Sb4As2SeS2 (P-1)

Sb4As2SeS2 was modelled from Sb4As2Se3 (C2/m) by replacing 66.7% of the Se by S in an ordered pattern, then rearranging the Se and S atoms into a pattern of space group P-1.

PBEsol: plane-wave DFT (VASP), gave the structure
PET-OMAD-S: machine-learned potential, relaxed for itself

Computing times, on virtual CPUs of a shared Intel Xeon server
Method | k-points | One run
PBEsol (VASP) | 5×5×4 | 3.5 min on 4 CPUs
r2SCAN (VASP) | 5×5×4 | 5.7 min on 6 CPUs
MS-B86bl (VASP) | 5×5×4 | 4.8 min on 6 CPUs
HSEsol (VASP) | 3×3×2 | 9.2 min on 16 CPUs
HSE06 (VASP) | 3×3×2 | 10 min on 16 CPUs
PET-OMAD-S | n/a | under 1 s on 1 CPU
One run is the wall time to compute the 18-atom cell from scratch, at fixed geometry with those k-points, plus any analysis of its bands, orbitals and charges, which differs between methods.

The formation energy's elemental references include the S8 molecule.

The crystal is triclinic (P-1). Its primitive cell in fractional coordinates:
a, b, c = 7.015, 7.869, 9.02 Å; α, β, γ = 102.62°, 82.6°, 73.71°
As 0.7768 0.9105 0.4107
As 0.7681 0.4094 0.4116
As 0.2319 0.0906 0.5884
As 0.2232 0.5895 0.5893
S 0.002 0.9974 0.0015
S 0.998 0.5026 0.9985
S 0.4296 0.1896 0.1855
S 0.5704 0.3104 0.8145
Se 0.4134 0.6964 0.2019
Se 0.5866 0.8036 0.7981
Sb 0.9542 0.9345 0.6825
Sb 0.9496 0.4308 0.6845
Sb 0.0504 0.0692 0.3155
Sb 0.0458 0.5655 0.3175
Sb 0.3101 0.1521 0.896
Sb 0.3044 0.6439 0.8991
Sb 0.6956 0.8561 0.1009
Sb 0.6899 0.3479 0.104

Property | PBEsol | PET-OMAD-S
Formation energy (eV/atom) | −0.090 | −0.089
Volume per atom (Å³) | 25.37 | 26.11
Bulk modulus (GPa) | n/a | 20

It has no band gap in PBEsol.

At 0 K, PET-OMAD-S finds a vibration that is very soft or unstable. In PBEsol another ordering, of space group P1, lies 3 meV/atom lower.